Relaxed structures: Ba2Pd3In

One point defect at a time was put into Ba2Pd3In: In vacancy; Pd-on-In antisite. The perfect cell has 24 atoms. Its lattice was held, and the atoms relaxed.

Ba2Pd3In (R-3m), relaxed in r2SCAN (our DFT code):
{"group": "R-3m", "cell": {"a": 6.092, "c": 13.266}, "sites": [["Ba", "6c", 0, 0, 0.3712], ["In", "3a", 0, 0, 0], ["Pd", "9d", 0, 0.5, 0.5]]}

Ba2Pd3In (R-3m), relaxed in PBEsol (our DFT code):
{"group": "R-3m", "cell": {"a": 5.945, "c": 13.255}, "sites": [["Ba", "6c", 0, 0, 0.3735], ["In", "3a", 0, 0, 0], ["Pd", "9d", 0, 0.5, 0.5]]}

Ba2Pd3In (R-3m), relaxed in vdW-DF3-opt1 (Quantum ESPRESSO):
{"group": "R-3m", "cell": {"a": 5.982, "c": 13.337}, "sites": [["Ba", "6c", 0, 0, 0.3737], ["In", "3a", 0, 0, 0], ["Pd", "9d", 0, 0.5, 0.5]]}

Ba2Pd3In (R-3m), relaxed in r2SCAN+SOC (our DFT code):
{"group": "R-3m", "cell": {"a": 6.085, "c": 13.286}, "sites": [["Ba", "6c", 0, 0, 0.3715], ["In", "3a", 0, 0, 0], ["Pd", "9d", 0, 0.5, 0.5]]}

A neutral In vacancy in Ba2Pd3In (R-3m), 24-atom cell, relaxed in r2SCAN (our DFT code):
{"group": "R-3m", "cell": {"a": 12.183, "c": 13.266}, "sites": [["Ba", "6c", 0, 0, 0.3743], ["Ba", "18h", 0.0147, 0.5073, 0.63], ["In", "9e", 0, 0.5, 0], ["Pd", "18g", 0, 0.2535, 0.5], ["Pd", "18h", 0.0787, 0.1574, 0.1742]]}

A neutral In vacancy in Ba2Pd3In (R-3m), 24-atom cell, relaxed in PBEsol (our DFT code):
{"group": "R-3m", "cell": {"a": 11.891, "c": 13.255}, "sites": [["Ba", "6c", 0, 0, 0.3756], ["Ba", "18h", 0.015, 0.5075, 0.6274], ["In", "9e", 0, 0.5, 0], ["Pd", "18g", 0, 0.2527, 0.5], ["Pd", "18h", 0.0794, 0.1588, 0.1737]]}

A neutral In vacancy in Ba2Pd3In (R-3m), 24-atom cell, relaxed in vdW-DF3-opt1 (Quantum ESPRESSO):
{"group": "R-3m", "cell": {"a": 11.964, "c": 13.337}, "sites": [["Ba", "6c", 0, 0, 0.3755], ["Ba", "18h", 0.0143, 0.5071, 0.6274], ["In", "9e", 0, 0.5, 0], ["Pd", "18g", 0, 0.2525, 0.5], ["Pd", "18h", 0.0795, 0.159, 0.1733]]}

A neutral In vacancy in Ba2Pd3In (R-3m), 24-atom cell, relaxed in r2SCAN+SOC (our DFT code):
{"group": "R-3m", "cell": {"a": 12.169, "c": 13.286}, "sites": [["Ba", "6c", 0, 0, 0.3744], ["Ba", "18h", 0.0147, 0.5074, 0.6299], ["In", "9e", 0, 0.5, 0], ["Pd", "18g", 0, 0.2534, 0.5], ["Pd", "18h", 0.0788, 0.1575, 0.1744]]}

A neutral Pd-on-In antisite in Ba2Pd3In (R-3m), 24-atom cell, relaxed in r2SCAN (our DFT code):
{"group": "R-3m", "cell": {"a": 12.183, "c": 13.266}, "sites": [["Ba", "6c", 0, 0, 0.3721], ["Ba", "18h", 0.0132, 0.5066, 0.6294], ["In", "9e", 0, 0.5, 0], ["Pd", "3a", 0, 0, 0], ["Pd", "18g", 0, 0.2519, 0.5], ["Pd", "18h", 0.0799, 0.1598, 0.1708]]}

A neutral Pd-on-In antisite in Ba2Pd3In (R-3m), 24-atom cell, relaxed in PBEsol (our DFT code):
{"group": "R-3m", "cell": {"a": 11.891, "c": 13.255}, "sites": [["Ba", "6c", 0, 0, 0.3733], ["Ba", "18h", 0.013, 0.5065, 0.627], ["In", "9e", 0, 0.5, 0], ["Pd", "3a", 0, 0, 0], ["Pd", "18g", 0, 0.2511, 0.5], ["Pd", "18h", 0.0806, 0.1612, 0.1701]]}

A neutral Pd-on-In antisite in Ba2Pd3In (R-3m), 24-atom cell, relaxed in vdW-DF3-opt1 (Quantum ESPRESSO):
{"group": "R-3m", "cell": {"a": 11.964, "c": 13.337}, "sites": [["Ba", "6c", 0, 0, 0.3736], ["Ba", "18h", 0.0123, 0.5062, 0.627], ["In", "9e", 0, 0.5, 0], ["Pd", "3a", 0, 0, 0], ["Pd", "18g", 0, 0.2512, 0.5], ["Pd", "18h", 0.0807, 0.1614, 0.1704]]}

A neutral Pd-on-In antisite in Ba2Pd3In (R-3m), 24-atom cell, relaxed in r2SCAN+SOC (our DFT code):
{"group": "R-3m", "cell": {"a": 12.169, "c": 13.286}, "sites": [["Ba", "6c", 0, 0, 0.3722], ["Ba", "18h", 0.0132, 0.5066, 0.6293], ["In", "9e", 0, 0.5, 0], ["Pd", "3a", 0, 0, 0], ["Pd", "18g", 0, 0.2518, 0.5], ["Pd", "18h", 0.0799, 0.1599, 0.1708]]}
